Relaxed structures: Cs2Cd2PBi

Superlattices of Cs2Cd2PBi and Cs2Cd2PSb were built with (001) interfaces. Each has n planes of Bi and then n of Sb, and n was varied. Each stands free: its atoms and lattice relaxed, so the two kinds of layer share one in-plane lattice. The two pure crystals are given unstrained, in the same structure.

Cs4Cd4P2BiSb (P4mm), 1 + 1 superlattice, relaxed in PBEsol (VASP) (doubtful: the k-mesh, or the interpolation on it, may be too coarse):
{"group": "P4mm", "cell": {"a": 4.727, "c": 17.372}, "sites": [["Bi", "1a", 0, 0, 0.7373], ["Cd", "2c", 0, 0.5, 0.3374], ["Cd", "2c", 0, 0.5, 0.8417], ["Cs", "1a", 0, 0, 0.0049], ["Cs", "1a", 0, 0, 0.4993], ["Cs", "1b", 0.5, 0.5, 0.1547], ["Cs", "1b", 0.5, 0.5, 0.6511], ["P", "1b", 0.5, 0.5, 0.4206], ["P", "1b", 0.5, 0.5, 0.9243], ["Sb", "1a", 0, 0, 0.239]]}

Cs4Cd4P2BiSb (P4mm), 2 + 2 superlattice, relaxed in r2SCAN (VASP) (doubtful: the k-mesh, or the interpolation on it, may be too coarse):
{"group": "P4mm", "cell": {"a": 4.799, "c": 35.319}, "sites": [["Bi", "1a", 0, 0, 0.6184], ["Bi", "1a", 0, 0, 0.8703], ["Cd", "2c", 0, 0.5, 0.1698], ["Cd", "2c", 0, 0.5, 0.4178], ["Cd", "2c", 0, 0.5, 0.6695], ["Cd", "2c", 0, 0.5, 0.9215], ["Cs", "1a", 0, 0, 0.0037], ["Cs", "1a", 0, 0, 0.2516], ["Cs", "1a", 0, 0, 0.4991], ["Cs", "1a", 0, 0, 0.7512], ["Cs", "1b", 0.5, 0.5, 0.078], ["Cs", "1b", 0.5, 0.5, 0.3257], ["Cs", "1b", 0.5, 0.5, 0.5741], ["Cs", "1b", 0.5, 0.5, 0.8264], ["P", "1b", 0.5, 0.5, 0.2108], ["P", "1b", 0.5, 0.5, 0.4591], ["P", "1b", 0.5, 0.5, 0.7107], ["P", "1b", 0.5, 0.5, 0.9625], ["Sb", "1a", 0, 0, 0.1213], ["Sb", "1a", 0, 0, 0.3695]]}

Cs4Cd4P2BiSb (P4mm), 2 + 2 superlattice, relaxed in PBEsol (VASP) (doubtful: the k-mesh, or the interpolation on it, may be too coarse):
{"group": "P4mm", "cell": {"a": 4.751, "c": 34.456}, "sites": [["Bi", "1a", 0, 0, 0.6173], ["Bi", "1a", 0, 0, 0.8696], ["Cd", "2c", 0, 0.5, 0.1699], ["Cd", "2c", 0, 0.5, 0.4176], ["Cd", "2c", 0, 0.5, 0.6696], ["Cd", "2c", 0, 0.5, 0.922], ["Cs", "1a", 0, 0, 0.0035], ["Cs", "1a", 0, 0, 0.251], ["Cs", "1a", 0, 0, 0.4982], ["Cs", "1a", 0, 0, 0.7506], ["Cs", "1b", 0.5, 0.5, 0.0792], ["Cs", "1b", 0.5, 0.5, 0.3264], ["Cs", "1b", 0.5, 0.5, 0.5748], ["Cs", "1b", 0.5, 0.5, 0.8277], ["P", "1b", 0.5, 0.5, 0.2111], ["P", "1b", 0.5, 0.5, 0.459], ["P", "1b", 0.5, 0.5, 0.7108], ["P", "1b", 0.5, 0.5, 0.963], ["Sb", "1a", 0, 0, 0.1206], ["Sb", "1a", 0, 0, 0.3683]]}

Cs2Cd2PSb (P4mm), relaxed in PBEsol (VASP):
{"group": "P4mm", "cell": {"a": 4.684, "c": 8.711}, "sites": [["Cd", "2c", 0, 0.5, 0.6771], ["Cs", "1a", 0, 0, 0.0065], ["Cs", "1b", 0.5, 0.5, 0.3051], ["P", "1b", 0.5, 0.5, 0.8455], ["Sb", "1a", 0, 0, 0.4781]]}
